Relaxed structures: InGaAs2

Biaxial strain was applied to InGaAs2 in the (11-20) plane. Positive strain is tensile. Indices refer to the conventional cell of the ordered crystal (R-3m). The atoms and the rest of the lattice relaxed, so that the only stress is the imposed one.

InGaAs2 (R-3m), relaxed in r2SCAN (VASP):
{"group": "R-3m", "cell": {"a": 3.896, "c": 19.091}, "sites": [["As", "6c", 0, 0, 0.2572], ["Ga", "3a", 0, 0, 0], ["In", "3b", 0, 0, 0.5]]}

InGaAs2 (R-3m), relaxed in PBEsol (GPAW):
{"group": "R-3m", "cell": {"a": 3.884, "c": 18.919}, "sites": [["As", "6c", 0, 0, 0.2571], ["Ga", "3a", 0, 0, 0], ["In", "3b", 0, 0, 0.5]]}

InGaAs2 (R-3m), -0.75% biaxial strain in the (11-20) plane, relaxed in r2SCAN (VASP):
{"group": "C2/m", "cell": {"a": 6.696, "b": 3.926, "c": 6.7, "beta": 109.46}, "sites": [["As", "4i", 0.2442, 0.5, 0.2284], ["Ga", "2a", 0, 0, 0], ["In", "2d", 0, 0.5, 0.5]]}

InGaAs2 (R-3m), -0.75% biaxial strain in the (11-20) plane, relaxed in PBEsol (GPAW):
{"group": "C2/m", "cell": {"a": 6.678, "b": 3.921, "c": 6.634, "beta": 109.6}, "sites": [["As", "4i", 0.2432, 0.5, 0.2289], ["Ga", "2a", 0, 0, 0], ["In", "2d", 0, 0.5, 0.5]]}

InGaAs2 (R-3m), +0.75% biaxial strain in the (11-20) plane, relaxed in r2SCAN (VASP):
{"group": "C2/m", "cell": {"a": 6.798, "b": 3.867, "c": 6.801, "beta": 109.46}, "sites": [["As", "4i", 0.24, 0.5, 0.2282], ["Ga", "2a", 0, 0, 0], ["In", "2d", 0, 0.5, 0.5]]}

InGaAs2 (R-3m), +0.75% biaxial strain in the (11-20) plane, relaxed in PBEsol (GPAW):
{"group": "C2/m", "cell": {"a": 6.779, "b": 3.856, "c": 6.735, "beta": 109.6}, "sites": [["As", "4i", 0.2428, 0.5, 0.2288], ["Ga", "2a", 0, 0, 0], ["In", "2d", 0, 0.5, 0.5]]}

InGaAs2 (R-3m), +1.5% biaxial strain in the (11-20) plane, relaxed in r2SCAN (VASP):
{"group": "C2/m", "cell": {"a": 6.848, "b": 3.842, "c": 6.851, "beta": 109.46}, "sites": [["As", "4i", 0.2368, 0.5, 0.2283], ["Ga", "2a", 0, 0, 0], ["In", "2d", 0, 0.5, 0.5]]}

InGaAs2 (R-3m), +1.5% biaxial strain in the (11-20) plane, relaxed in PBEsol (GPAW):
{"group": "C2/m", "cell": {"a": 6.829, "b": 3.826, "c": 6.785, "beta": 109.6}, "sites": [["As", "4i", 0.2416, 0.5, 0.2287], ["Ga", "2a", 0, 0, 0], ["In", "2d", 0, 0.5, 0.5]]}

InGaAs2 (R-3m), +1.5% biaxial strain in the (11-20) plane, other dimensions held, relaxed in r2SCAN (VASP):
{"group": "C2/m", "cell": {"a": 6.848, "b": 3.895, "c": 6.851, "beta": 109.46}, "sites": [["As", "4i", 0.2388, 0.5, 0.2283], ["Ga", "2a", 0, 0, 0], ["In", "2d", 0, 0.5, 0.5]]}

InGaAs2 (R-3m), +1.5% biaxial strain in the (11-20) plane, other dimensions held, relaxed in PBEsol (GPAW):
{"group": "C2/m", "cell": {"a": 6.829, "b": 3.884, "c": 6.785, "beta": 109.6}, "sites": [["As", "4i", 0.2411, 0.5, 0.2287], ["Ga", "2a", 0, 0, 0], ["In", "2d", 0, 0.5, 0.5]]}
